Relaxed structures: PdNiInBi

In PdNiInBi, every Bi atom was replaced by Sn or Sb. Each began in the structure of PdNiInBi, and the atoms and the lattice relaxed within its symmetry.

PdNiInBi (P4mm), unstable to distortion according to a learned potential, relaxed in PBEsol (VASP):
{"group": "P4mm", "cell": {"a": 3.688, "c": 5.492}, "sites": [["Bi", "1a", 0, 0, 0.1714], ["In", "1b", 0.5, 0.5, 0.8195], ["Ni", "1a", 0, 0, 0.6594], ["Pd", "1b", 0.5, 0.5, 0.3498]]}

PdNiInSn (P4mm), unstable to distortion according to a learned potential, relaxed in PBEsol (VASP):
{"group": "P4mm", "cell": {"a": 3.556, "c": 5.457}, "sites": [["In", "1b", 0.5, 0.5, 0.8273], ["Ni", "1a", 0, 0, 0.6542], ["Pd", "1b", 0.5, 0.5, 0.3512], ["Sn", "1a", 0, 0, 0.1673]]}

PdNiInSb (P4mm), unstable to distortion according to a learned potential, relaxed in PBEsol (VASP):
{"group": "P4mm", "cell": {"a": 3.63, "c": 5.34}, "sites": [["In", "1b", 0.5, 0.5, 0.8255], ["Ni", "1a", 0, 0, 0.6582], ["Pd", "1b", 0.5, 0.5, 0.3432], ["Sb", "1a", 0, 0, 0.1731]]}

PdNiInSn (P4mm), held on the lattice of PdNiInBi, relaxed in r2SCAN (VASP):
{"group": "P4mm", "cell": {"a": 3.752, "c": 5.47}, "sites": [["In", "1b", 0.5, 0.5, 0.8218], ["Ni", "1a", 0, 0, 0.6675], ["Pd", "1b", 0.5, 0.5, 0.3373], ["Sn", "1a", 0, 0, 0.1735]]}

PdNiInSn (P4mm), held on the lattice of PdNiInBi, relaxed in PBEsol (VASP):
{"group": "P4mm", "cell": {"a": 3.688, "c": 5.492}, "sites": [["In", "1b", 0.5, 0.5, 0.8238], ["Ni", "1a", 0, 0, 0.661], ["Pd", "1b", 0.5, 0.5, 0.3432], ["Sn", "1a", 0, 0, 0.172]]}
